Crystal record: Hf3VN4 (Pmmm)

Hf3VN4 was built from Hf3TiN4 (Pmmm; itself made from HfN by substitution) by replacing Ti by V.

Method
The geometry is from r2SCAN (our DFT code, 500 eV cutoff) under symmetry constraints. Single-point runs followed with PBEsol+SOC (VASP). Values from PBEsol (our DFT code) follow a separate relaxation.

Computing times, on virtual CPUs of a shared AMD EPYC server
Method | k-points | One run
r2SCAN (our DFT code) | 11×8×6 | 2 min on 1 CPU
PBEsol (our DFT code) | 11×8×6 | 77 s on 1 CPU
PBEsol+SOC (VASP) | 11×8×6 | not given
r2SCAN+rVV10 (our DFT code) | 11×8×6 | 45 s on 2 CPUs
HSE06 (our DFT code) | 9×7×5 | 60 s on 8 CPUs
PBEsol+DMFT (w2dynamics) | 12×8×6 | not given
One run is the wall time to compute the 8-atom cell from scratch, at fixed geometry with those k-points, plus any analysis of its bands, orbitals and charges, which differs between methods. DMFT's k-points and times are for primitive cells, which can have fewer atoms, and one run covers its bands and all the iterations of its loop.

r2SCAN tends to overstate a metal's moments. The density of states is a broadened average over interpolated bands, and can be 20% or more from the value at the Fermi level itself. Bulk Hf3VN4 was computed with parallel spins. At its relaxed geometry under PBEsol, one antiparallel start ends within 15 meV per magnetic atom, so the true order is left open. That test may not hold for r2SCAN, which finds much larger moments. A review of the runs doubts the density of states and spin moment per atom from PBEsol+SOC (VASP), as the run may have ended in a false, metastable or unconverged electronic or spin state.

Structure
The crystal is orthorhombic (Pmmm). Its primitive cell in extended XYZ format, in Å:
8
Lattice="3.1838 0 0 0 4.4669 0 0 0 6.2878" pbc="T T T"
N 0 2.233 0
N 1.592 0 4.724
N 0 2.233 3.144
N 1.592 0 1.564
V 0 0 0
Hf 1.592 2.233 4.764
Hf 0 0 3.144
Hf 1.592 2.233 1.524

Properties
Formation energy (eV/atom): r2SCAN gives −1.746, PBEsol gives −1.656
Spin moment per atom (μB): r2SCAN gives 0.27, PBEsol gives 0.14, PBEsol+SOC gives 0.00
Volume per atom (Å³): r2SCAN gives 11.18, PBEsol gives 10.83
Bulk modulus (GPa): PBEsol gives 267
Density of states at E_F (states/eV per atom): r2SCAN gives 0.23, PBEsol gives 0.42, PBEsol+SOC gives 0.50
Shear modulus (GPa): PBEsol gives 161

It has no band gap in r2SCAN, and the states at the Fermi level are mainly Hf d and V d. It has none in HSE06 either. Dynamical mean-field theory (PBEsol+DMFT in w2dynamics; U = 5.8 eV and J = 0.64 eV on V d; a static U of 6 eV on N p) describes the paramagnet at 600 K. Such results depend on U and J, and some true Mott insulators stay metals. The paramagnet is a bad metal, in which d electrons of V scatter too strongly to form quasiparticles, so it has no mass enhancement. It has unscreened d moments of up to 2.1 μB.

Stability
At 0 K, PBEsol finds no imaginary vibration at the zone centre.